Computed properties of SrLaPd2Sb2 (P-3m1)

This crystal was built from BaLaPd2Sb2 (P-3m1) by replacing Ba by Sr.

How was it computed?
The DFT code relaxed the cell in PBEsol, with the DFT code's soft PAW datasets, plane waves to 420 eV, Gaussian smearing of 0.1 eV. A copy was also relaxed with the hybrid HSE06, the machine-learned potential PET-OMat-S and r2SCAN.

Computing times, on virtual CPUs of a shared Intel Xeon server
Method | k-points | One run
PBEsol | 9×9×4 | 59 s on 1 CPU
r2SCAN | 9×9×4 | 51 s on 1 CPU
HSE06 | 7×7×3 | 65 s on 4 CPUs
PET-OMat-S | n/a | under 1 s on 1 CPU
One run is the wall time to compute the 6-atom cell from scratch, at fixed geometry with those k-points, plus any analysis of its bands, orbitals and charges, which differs between methods.

HSE06 tends to make a metal's bands too wide and its moments too large, so a GGA is often nearer to measurement. The density of states is a broadened average over interpolated bands, and can be 20% or more from the value at the Fermi level itself.

Where are the atoms?
The crystal is trigonal (P-3m1). Its primitive cell in JSON:
{"lattice_angstrom": [[4.5343, 0.0, 0.0], [-2.2672, 3.9268, 0.0], [0.0, 0.0, 8.6125]], "species": ["Pd", "Pd", "Sb", "Sb", "Sr", "La"], "fractional": [[0.3333, 0.6667, 0.2597], [0.6667, 0.3333, 0.7403], [0.3333, 0.6667, 0.7404], [0.6667, 0.3333, 0.2596], [0.0, 0.0, 0.0], [0.0, 0.0, 0.5]]}

What does the calculation predict?
Property | PBEsol | HSE06 | PET-OMat-S | r2SCAN
Formation energy (eV/atom) | −1.030 | −1.244 | −1.035 | −1.164
Volume per atom (Å³) | 25.56 | 26.37 | 26.78 | 26.50
Bulk modulus (GPa) | 72 | 69 | 64 | 70
Density of states at E_F (states/eV per atom) | 0.40 | 0.25 | n/a | 0.28
Shear modulus (GPa) | 27 | 28 | 22 | 27
Debye temperature from elasticity (K) | 217 | 223 | 199 | 216
Highest phonon at Γ (cm⁻¹) | 199 | 193 | 182 | 191

It has no band gap in PBEsol, and the states at the Fermi level are mainly Sb p and Pd d. It has none in HSE06 either.

What is known of its stability?
At 0 K, PBEsol finds no imaginary vibration at the zone centre.